Relaxed structures: Mg2ZnO3

In Mg2ZnO3, a fraction x of the Zn atoms was replaced by Cd. Every composition used one cell of 12 atoms with 2 of these sites, and the atoms and the lattice relaxed.

Mg2ZnO3 (C2/c), relaxed in PBEsol (VASP):
{"group": "C2/c", "cell": {"a": 5.184, "b": 8.968, "c": 5.191, "beta": 109.62}, "sites": [["Mg", "4e", 0, 0.0835, 0.75], ["Mg", "4e", 0, 0.2519, 0.25], ["O", "4c", 0.25, 0.25, 0], ["O", "8f", 0.2437, 0.0854, 0.5013], ["Zn", "4e", 0, 0.4181, 0.75]]}

Mg2ZnO3 (C2/c), relaxed in GAM (VASP):
{"group": "C2/c", "cell": {"a": 5.273, "b": 9.106, "c": 5.274, "beta": 109.74}, "sites": [["Mg", "4e", 0, 0.0835, 0.75], ["Mg", "4e", 0, 0.2512, 0.25], ["O", "4c", 0.25, 0.25, 0], ["O", "8f", 0.242, 0.086, 0.5029], ["Zn", "4e", 0, 0.4177, 0.75]]}

Mg2ZnO3 (C2/c), relaxed in ωB97X (VASP):
{"group": "C2/c", "cell": {"a": 5.211, "b": 9.01, "c": 5.214, "beta": 109.64}, "sites": [["Mg", "4e", 0, 0.0835, 0.75], ["Mg", "4e", 0, 0.2511, 0.25], ["O", "4c", 0.25, 0.25, 0], ["O", "8f", 0.2437, 0.0854, 0.5021], ["Zn", "4e", 0, 0.4176, 0.75]]}

Mg4ZnCdO6 (C2), relaxed in GAM (VASP):
{"group": "C2", "cell": {"a": 5.411, "b": 9.305, "c": 5.386, "beta": 110.04}, "sites": [["Cd", "2b", 0, 0.4186, 0.5], ["Mg", "2a", 0, 0.2492, 0], ["Mg", "2a", 0, 0.9169, 0], ["Mg", "2b", 0, 0.0845, 0.5], ["Mg", "2b", 0, 0.7482, 0.5], ["O", "4c", 0.2288, 0.0938, 0.2501], ["O", "4c", 0.2339, 0.9135, 0.7658], ["O", "4c", 0.2376, 0.7418, 0.2453], ["Zn", "2a", 0, 0.5844, 0]]}

Mg4ZnCdO6 (C2), relaxed in ωB97X (VASP):
{"group": "C2", "cell": {"a": 5.344, "b": 9.204, "c": 5.324, "beta": 109.92}, "sites": [["Cd", "2b", 0, 0.4184, 0.5], ["Mg", "2a", 0, 0.2491, 0], ["Mg", "2a", 0, 0.917, 0], ["Mg", "2b", 0, 0.0843, 0.5], ["Mg", "2b", 0, 0.7483, 0.5], ["O", "4c", 0.2315, 0.0929, 0.2488], ["O", "4c", 0.2353, 0.9144, 0.7649], ["O", "4c", 0.2383, 0.7419, 0.2453], ["Zn", "2a", 0, 0.5844, 0]]}

Mg2CdO3 (C2/c), relaxed in PBEsol (VASP):
{"group": "C2/c", "cell": {"a": 5.422, "b": 9.363, "c": 5.374, "beta": 109.64}, "sites": [["Cd", "4e", 0, 0.4214, 0.75], ["Mg", "4e", 0, 0.0859, 0.75], ["Mg", "4e", 0, 0.2494, 0.25], ["O", "4c", 0.25, 0.25, 0], ["O", "8f", 0.223, 0.0936, 0.5072]]}

Mg2CdO3 (C2/c), relaxed in ωB97X (VASP):
{"group": "C2/c", "cell": {"a": 5.444, "b": 9.434, "c": 5.398, "beta": 109.4}, "sites": [["Cd", "4e", 0, 0.4206, 0.25], ["Mg", "4e", 0, 0.0876, 0.25], ["Mg", "4e", 0, 0.2469, 0.75], ["O", "4d", 0.25, 0.25, 0.5], ["O", "8f", 0.2243, 0.0934, 0.0087]]}
